Crystal record: Be2CdZn2Te5 (R3m)

Be2CdZn2Te5 was modelled from Be2CdZn2Se5 (R3m; itself made from CdZn4Se5 by substitution) by replacing Se by Te.

Method
r2SCAN: meta-GGA DFT (our DFT code), gave the structure
HSE06: hybrid DFT (our DFT code), at the r2SCAN geometry
PBEsol: plane-wave DFT (our DFT code), relaxed for itself
r2SCAN+SOC: meta-GGA DFT (our DFT code), relaxed for itself

Computing times, on virtual CPUs of a shared AMD EPYC server
Method | k-points | One run
r2SCAN (our DFT code) | 7×7×7 | 2.5 min on 1 CPU
PBEsol (our DFT code) | 7×7×7 | 2 min on 1 CPU
r2SCAN+SOC (our DFT code) | 7×7×7 | 4.3 min on 4 CPUs
DD-r2SCANH (VASP) | 4×4×4 | not given
HSE06 (our DFT code) | 4×4×4 | 83 s on 2 CPUs
One run is the wall time to compute the 10-atom cell from scratch, at fixed geometry with those k-points, plus any analysis of its bands, orbitals and charges, which differs between methods. One run of DD-r2SCANH (VASP) leaves out the run for its permittivity. Semilocal runs correct the energies, forces and stresses of HSE06 (our DFT code) for a coarse k-mesh, and a single run's time leaves them out.

The HSE06 k-mesh is coarse, which can put its gap about 0.05 eV off.

Properties
Property | r2SCAN | HSE06 | PBEsol | r2SCAN+SOC
Band gap (eV) | 1.96 | 2.35 | 1.44 | 1.68
Formation energy (eV/atom) | −0.471 | n/a | −0.326 | −0.462
Volume per atom (Å³) | 27.41 | n/a | 26.67 | 27.42
Mean static permittivity | 9.9 | n/a | 10.6 | n/a
Harmonic-mean electron mass (m_e) | 0.148 | 0.147 | 0.122 | 0.145
Harmonic-mean hole mass (m_e) | 0.37 | 0.37 | 0.32 | 0.31

In r2SCAN the gap is direct; the valence edge is mainly Te p; the conduction edge is mainly Zn s and Te s.

Stability
At 0 K, r2SCAN finds no imaginary vibration at the zone centre.

Structure
data_Be2CdZn2Te5
_symmetry_space_group_name_H-M 'R3m'
_symmetry_Int_Tables_number 160
_cell_length_a 4.247
_cell_length_b 4.247
_cell_length_c 52.649
_cell_angle_alpha 90
_cell_angle_beta 90
_cell_angle_gamma 120
loop_
_atom_site_label
_atom_site_fract_x
_atom_site_fract_y
_atom_site_fract_z
Be1 0 0 0.5978
Be2 0 0 0.4019
Zn1 0 0 0.2004
Zn2 0 0 0.7993
Te1 0 0 0.9452
Te2 0 0 0.5515
Te3 0 0 0.1505
Te4 0 0 0.7492
Te5 0 0 0.3557
Cd1 0 0 0.9984

Be has 4 Te at 2.43 to 2.56 Å; Zn has 4 Te at 2.63 to 2.64 Å; Cd has 4 Te at 2.76 to 2.80 Å.